Trigonal ScAlAs2 from first principles

This crystal was modelled from ScGaAs2 (R-3m; itself made from ScN by substitution) by replacing Ga by Al.

Method
The geometry is from PBEsol (VASP, 450 eV cutoff) under symmetry constraints. Values from the machine-learned potential MACE-MPA-0 follow a separate relaxation.

Computing times, on virtual CPUs of a shared server
Method | k-points | One run
PBEsol (VASP) | 13×13×13 | 2.2 min on 1 CPU
MACE-MPA-0 | n/a | under 1 s on 1 CPU
One run is the wall time to compute the 4-atom cell from scratch, at fixed geometry with those k-points, plus any analysis of its bands, orbitals and charges, which differs between methods.

The density of states is a broadened average over interpolated bands, and can be 20% or more from the value at the Fermi level itself. The Fermi velocity is from interpolated bands, which at times puts it 10 to 20% too low.

Structure
The crystal is trigonal, R-3m (No. 166, hexagonal axes), with a = 3.762 Å, c = 18.623 Å. Its sites are Sc 3a (0, 0, 0); Al 3b (0, 0, 1/2); As 6c (0, 0, 0.2447).

Stability
At 0 K, MACE-MPA-0 finds no imaginary vibration in a supercell of 32 atoms.

Properties
Property | PBEsol | MACE-MPA-0
Formation energy (eV/atom) | −0.733 | −0.693
Volume per atom (Å³) | 19.02 | 19.43
Bulk modulus (GPa) | n/a | 83
Density of states at E_F (states/eV per atom) | 0.20 | n/a
Mean Fermi velocity (10⁵ m/s) | 5.0 | n/a

It has no band gap in PBEsol, and the states at the Fermi level are mainly Sc d and As p.